Monoclinic FeCo2Ni from first principles

The starting structure is that of Fe (Fm-3m), with 1/2 of the Fe replaced by Co and 1/4 of the Fe replaced by Ni in one ordered arrangement.

Structure relaxed by PBE in the program GPAW. Relaxed separately: the machine-learned potential PET-OMat-S and r2SCAN+rVV10 (VASP).

Computing times, on virtual CPUs of a shared server
Method | k-points | One run
PBE (GPAW) | 16×16×9 | 27 min on 8 CPUs
r2SCAN+rVV10 (VASP) | 16×16×9 | not given
PET-OMat-S | n/a | under 1 s on 1 CPU
One run is the wall time to compute the 4-atom cell from scratch, at fixed geometry with those k-points, plus any analysis of its bands, orbitals and charges, which differs between methods.

The density of states is a broadened average over interpolated bands, and can be 20% or more from the value at the Fermi level itself. The Fermi velocity is from interpolated bands, which at times puts it 10 to 20% too low. Bulk FeCo2Ni was computed with parallel spins. At its relaxed geometry under PBE, one antiparallel start ends about 145 meV per magnetic atom higher, and no other order was tried.

data_FeCo2Ni
_symmetry_space_group_name_H-M 'C2/m'
_symmetry_Int_Tables_number 12
_cell_length_a 8.296
_cell_length_b 2.495
_cell_length_c 4.382
_cell_angle_alpha 90
_cell_angle_beta 99.47
_cell_angle_gamma 90
loop_
_atom_site_label
_atom_site_fract_x
_atom_site_fract_y
_atom_site_fract_z
Fe1 0 0.5 0.5
Co1 0.748 0 0.2455
Ni1 0 0 0

Property | Method and value
Formation energy (eV/atom) | PBE gives 0.000, PET-OMat-S gives 0.003
Spin moment per atom (μB) | PBE gives 1.65, r2SCAN+rVV10 gives 1.79
Volume per atom (Å³) | PBE gives 11.18, PET-OMat-S gives 11.06, r2SCAN+rVV10 gives 10.89
Bulk modulus (GPa) | PET-OMat-S gives 175
Density of states at E_F (states/eV per atom) | PBE gives 1.06, r2SCAN+rVV10 gives 0.76
Mean Fermi velocity (10⁵ m/s) | PBE gives 2.7, r2SCAN+rVV10 gives 3.5

It has no band gap in PBE, and the states at the Fermi level are mainly Co d and Ni d.

At 0 K, PET-OMat-S finds no imaginary vibration in a supercell of 32 atoms.